Computed properties of ZnGa2S2Te2 (C2)

The starting structure is a calculated one from the Open Quantum Materials Database.

How was it computed?
The geometry is from r2SCAN (our DFT code, 500 eV cutoff) under symmetry constraints. Values from the hybrid HSE06 (our DFT code) and PBEsol (our DFT code) follow a separate relaxation.

Computing times, on virtual CPUs of a shared AMD EPYC server
Method | k-points | One run
r2SCAN (our DFT code) | 5×5×6 | 83 s on 1 CPU
PBEsol (our DFT code) | 5×5×6 | 66 s on 1 CPU
r2SCAN+D3(BJ)-ATM (our DFT code) | 5×5×6 | 44 s on 1 CPU
HSE06 (our DFT code) | 3×3×3 | 68 s on 1 CPU
HISS (our DFT code) | 3×3×3 | 68 s on 1 CPU
One run is the wall time to compute the 7-atom cell from scratch, at fixed geometry with those k-points, plus any analysis of its bands, orbitals and charges, which differs between methods. Semilocal runs correct the energies, forces and stresses of HSE06 (our DFT code) and HISS (our DFT code) for a coarse k-mesh, and a single run's time leaves them out.

Spin-orbit coupling is left out of the properties listed below, though the crystal holds Te. The formation energy's elemental references include the S8 molecule. The HSE06 k-mesh is coarse, which can put its gap about 0.05 eV off.

Where are the atoms?
data_ZnGa2S2Te2
_symmetry_space_group_name_H-M 'C2'
_symmetry_Int_Tables_number 5
_cell_length_a 7.921
_cell_length_b 10.98
_cell_length_c 5.709
_cell_angle_alpha 90
_cell_angle_beta 132.96
_cell_angle_gamma 90
loop_
_atom_site_label
_atom_site_fract_x
_atom_site_fract_y
_atom_site_fract_z
S1 0.2686 0.1165 0.0242
Zn1 0 0.0011 0
Ga1 0 0.4969 0
Ga2 0 0.7242 0.5
Te1 0.2283 0.3548 0.5002

What is known of its stability?
At 0 K, r2SCAN finds no imaginary vibration at the zone centre.

What does the calculation predict?
Property | r2SCAN | HSE06 | PBEsol
Band gap (eV) | 1.31 | 1.79 | 0.84
Formation energy (eV/atom) | −0.643 | −0.642 | −0.505
Volume per atom (Å³) | 25.96 | 26.19 | 25.16
Mean static permittivity | 10.5 | n/a | n/a
Bulk modulus (GPa) | n/a | 40 | 41
Harmonic-mean electron mass (m_e) | 0.254 | 0.255 | 0.228

In r2SCAN the valence edge is mainly Te p. AK13 in the program VASP disagrees on the harmonic-mean electron mass, giving 0.359 m_e.